Relaxed structures: GeSi2N4

In GeSi2N4, one Si atom in 12 (site 1 of 4) was replaced by Al or Ce. All runs used one cell of 42 atoms, in which the atoms and the lattice relaxed.

Al substituting for Si (site 1 of 4) in GeSi2N4 (Pm), 1 in 12, spin-polarized, relaxed in PBEsol:
42
Lattice="7.7669 0 -0.0257 -3.8612 0 -6.7741 0 8.9177 0" pbc="T T T"
N 1.514 0 -6.68
N 1.529 2.977 -6.674
N 1.529 5.941 -6.674
Ge 1.449 1.487 -5.63
Ge 1.453 4.459 -5.627
Ge 1.449 7.431 -5.63
Ge -1.66 1.508 -5.239
Ge -1.675 4.459 -5.222
Ge -1.66 7.409 -5.239
N -2.566 0 -4.807
N -2.569 2.98 -4.684
N -2.569 5.938 -4.684
N 0.018 1.511 -4.468
N 2.872 1.486 -4.452
N 0.012 4.459 -4.47
N 0.018 7.406 -4.468
N 2.872 7.432 -4.452
N 2.857 4.459 -4.436
Si 3.686 0 -4.005
Si 3.642 2.972 -3.97
Si 3.642 5.945 -3.97
Si 0.232 1.481 -2.727
Si 0.231 4.459 -2.727
Si 0.232 7.437 -2.727
N 0.982 0 -2.269
N 3.986 0 -2.326
N 3.888 2.986 -2.251
N 3.888 5.932 -2.251
N 1.046 2.978 -2.241
N 1.046 5.94 -2.241
N 6.375 1.503 -2.082
N 6.367 4.459 -2.088
N 6.375 7.415 -2.082
Si 5.554 0 -1.648
Si 5.526 2.975 -1.635
Si 5.526 5.943 -1.635
Al 2.511 0 -1.209
Si 2.476 2.983 -1.202
Si 2.476 5.935 -1.202
N 2.458 4.459 -0.278
N 2.501 1.577 -0.245
N 2.501 7.341 -0.245

Ce substituting for Si (site 1 of 4) in GeSi2N4 (Pm), 1 in 12, relaxed in PBEsol:
42
Lattice="7.8352 0 -0.0674 -3.8588 0 -6.7791 0 9.0549 0" pbc="T T T"
N 1.401 0 -6.774
N 1.562 3.036 -6.683
N 1.562 6.019 -6.683
Ge 1.44 1.521 -5.661
Ge 1.44 7.534 -5.661
Ge 1.451 4.527 -5.624
Ge -1.644 1.592 -5.173
Ge -1.689 4.527 -5.209
Ge -1.644 7.463 -5.173
N -2.574 0 -5.143
N -2.588 3.045 -4.619
N -2.588 6.01 -4.619
N 0.039 1.533 -4.465
N 2.927 1.492 -4.534
N 0 4.527 -4.478
N 2.891 4.527 -4.453
N 0.039 7.522 -4.465
N 2.927 7.563 -4.534
Si 3.819 0 -4.245
Si 3.668 3.016 -3.993
Si 3.668 6.039 -3.993
Si 0.23 1.536 -2.739
Si 0.214 4.527 -2.743
Si 0.23 7.519 -2.739
N 4.343 0 -2.644
N 0.855 0 -2.284
N 1.063 3.039 -2.262
N 3.906 2.997 -2.261
N 1.063 6.016 -2.262
N 3.906 6.058 -2.261
N 6.484 1.577 -2.058
N 6.413 4.527 -2.102
N 6.484 7.478 -2.058
Si 5.762 0 -1.724
Si 5.567 3.034 -1.642
Si 5.567 6.021 -1.642
Ce 2.757 0 -1.196
Si 2.489 3.108 -1.219
Si 2.489 5.947 -1.219
N 2.426 4.527 -0.274
N 2.576 1.836 -0.132
N 2.576 7.219 -0.132
